Relaxed structures: PbFBr

The crystal structure of PbFBr was changed from Cmcm to C2/m or P21/m. The composition was held, and the atoms and the lattice relaxed within each structure's symmetry.

PbFBr (Cmcm), started as Cmcm, relaxed in r2SCAN+rVV10:
{"group": "Cmcm", "cell": {"a": 6.064, "b": 11.735, "c": 4.465}, "sites": [["Br", "4c", 0, 0.3513, 0.25], ["F", "4c", 0, 0.0606, 0.25], ["Pb", "4c", 0, 0.1402, 0.75]]}

PbFBr (P4/nmm), relaxed in r2SCAN+rVV10:
{"group": "P4/nmm", "origin": 2, "cell": {"a": 4.171, "c": 7.556}, "sites": [["Br", "2c", 0.25, 0.25, 0.3496], ["F", "2a", 0.25, 0.75, 0], ["Pb", "2c", 0.25, 0.25, 0.8082]]}

PbFBr (P4/nmm), relaxed in rVV10:
{"group": "P4/nmm", "origin": 2, "cell": {"a": 4.226, "c": 7.647}, "sites": [["Br", "2c", 0.25, 0.25, 0.353], ["F", "2a", 0.25, 0.75, 0], ["Pb", "2c", 0.25, 0.25, 0.8071]]}
